Sc2ZrAl5 (I4/mmm)

The starting structure is a calculated one from the Alexandria database (agm002329044).

Our DFT code relaxed the cell in r2SCAN, with our DFT code's soft PAW datasets, plane waves to 500 eV, Gaussian smearing of 0.1 eV. That geometry also served for the hybrid HSE06 (our DFT code). A copy was also relaxed with PBEsol (our DFT code) and the machine-learned potential SevenNet-0.

Computing times, on virtual CPUs of a shared AMD EPYC server
Method | k-points | One run
r2SCAN (our DFT code) | 10×10×10 | 49 s on 1 CPU
r2SCAN (VASP) | 10×10×10 | not given
PBEsol (our DFT code) | 10×10×10 | 42 s on 1 CPU
r2SCAN+D3(BJ)-ATM+SOC (our DFT code) | 10×10×10 | 70 s on 2 CPUs
mBEEF (VASP) | 10×10×10 | not given
HSE06 (our DFT code) | 10×10×10 | 46 s on 12 CPUs
SevenNet-0 | n/a | under 1 s on 1 CPU
One run is the wall time to compute the 8-atom cell from scratch, at fixed geometry with those k-points, plus any analysis of its bands, orbitals and charges, which differs between methods.

HSE06 tends to make a metal's bands too wide and its moments too large, so a GGA is often nearer to measurement. The density of states is a broadened average over interpolated bands, and can be 20% or more from the value at the Fermi level itself.

Property | r2SCAN | HSE06 | PBEsol | SevenNet-0
Formation energy (eV/atom) | −0.503 | n/a | −0.479 | −0.483
Volume per atom (Å³) | 18.10 | n/a | 17.82 | 18.49
Bulk modulus (GPa) | n/a | n/a | 94 | 92
Density of states at E_F (states/eV per atom) | 0.49 | 0.35 | 0.54 | n/a
Shear modulus (GPa) | n/a | n/a | 74 | 29
Debye temperature from elasticity (K) | n/a | n/a | 563 | 361
Highest phonon at Γ (cm⁻¹) | n/a | n/a | 309 | 258

It has no band gap in r2SCAN, and the states at the Fermi level are mainly Sc d. It has none in HSE06 either.

At 0 K, PBEsol finds no imaginary vibration at the zone centre.

{"space_group": "I4/mmm (No. 139)", "abc_angstrom": [4.105, 4.105, 17.187], "angles": [90, 90, 90], "sites": [["Al", "2b", 0, 0, 0.5], ["Al", "8g", 0, 0.5, 0.1226], ["Sc", "4e", 0, 0, 0.2378], ["Zr", "2a", 0, 0, 0]]}